Relaxed structures: K3Bi

One point defect at a time was put into K3Bi: Bi vacancy; Cu interstitial. The perfect cell has 32 atoms. Its lattice was held, and the atoms relaxed.

A neutral Bi vacancy in K3Bi (Fm-3m), 32-atom cell, spin-polarized, relaxed in r2SCAN:
{"group": "Fm-3m", "cell": {"a": 17.214}, "sites": [["Bi", "4a", 0, 0, 0], ["Bi", "24d", 0, 0.25, 0.25], ["K", "8c", 0.25, 0.25, 0.25], ["K", "24e", 0, 0, 0.2319], ["K", "32f", 0.1238, 0.1238, 0.3762], ["K", "32f", 0.1284, 0.1284, 0.1284]]}

A neutral Bi vacancy in K3Bi (Fm-3m), 32-atom cell, spin-polarized, relaxed in PBEsol:
{"group": "Fm-3m", "cell": {"a": 17.094}, "sites": [["Bi", "4a", 0, 0, 0], ["Bi", "24d", 0, 0.25, 0.25], ["K", "8c", 0.25, 0.25, 0.25], ["K", "24e", 0, 0, 0.2321], ["K", "32f", 0.1237, 0.1237, 0.3763], ["K", "32f", 0.1285, 0.1285, 0.1285]]}

A neutral Cu interstitial in K3Bi (Fm-3m), 32-atom cell, spin-polarized, relaxed in r2SCAN:
33
Lattice="0 8.6072 8.6072 8.6072 0 8.6072 8.6072 8.6072 0" pbc="T T T"
K 0.327 0.222 0.299
K 6.594 6.357 1.971
K 2.431 2.128 2.29
Cu 6.004 2.251 4.304
K 8.457 4.187 4.304
Bi 4.452 4.364 4.304
K 4.747 8.281 4.304
Bi 8.593 8.618 4.304
K 8.45 12.505 4.304
K 1.892 6.611 6.264
K 11.039 10.736 6.317
K 10.656 6.375 6.391
K 6.252 10.794 6.451
K 6.594 6.357 6.636
K 6.428 2.092 7.138
K 8.935 8.829 8.309
Bi 8.746 12.856 8.414
K 3.926 4.632 8.514
Bi 4.149 8.451 8.474
K 12.533 4.632 8.701
Bi 12.756 8.451 8.74
Bi 8.746 4.249 8.8
K 6.428 10.699 10.076
K 6.488 6.478 10.68
K 14.859 10.794 10.763
K 10.656 14.982 10.823
K 10.784 10.743 10.864
K 10.499 6.611 10.951
Bi 8.059 9.057 12.911
Bi 12.9 12.982 12.911
K 12.943 16.82 12.911
K 10.784 10.743 14.957
K 15.096 15.085 15.141

A neutral Cu interstitial in K3Bi (Fm-3m), 32-atom cell, spin-polarized, relaxed in PBEsol:
33
Lattice="0 8.5469 8.5469 8.5469 0 8.5469 8.5469 8.5469 0" pbc="T T T"
K 6.494 6.309 2.036
K 2.344 2.095 2.214
Cu 6.014 2.276 4.273
Bi 4.371 4.288 4.273
K 4.659 8.424 4.273
Bi 8.519 8.561 4.273
K 8.427 12.436 4.273
K 1.927 6.549 6.189
K 10.622 6.333 6.303
K 10.89 10.642 6.333
K 6.264 10.741 6.444
K 6.494 6.309 6.51
K 6.399 2.086 7.095
K 8.825 8.556 8.299
K 3.908 4.604 8.447
Bi 4.123 8.388 8.415
Bi 8.687 12.835 8.385
K 12.455 4.604 8.646
Bi 8.687 4.288 8.708
Bi 12.67 8.388 8.679
K 0.279 8.556 8.795
K 6.399 10.633 9.999
K 6.429 6.421 10.622
K 14.811 10.741 10.649
K 10.687 10.679 10.736
K 10.622 14.88 10.791
K 10.474 6.549 10.905
Bi 8.011 9.003 12.82
K 8.444 12.7 12.82
Bi 12.826 12.855 12.82
K 12.869 16.807 12.82
K 10.687 10.679 14.905
K 14.976 14.968 15.018
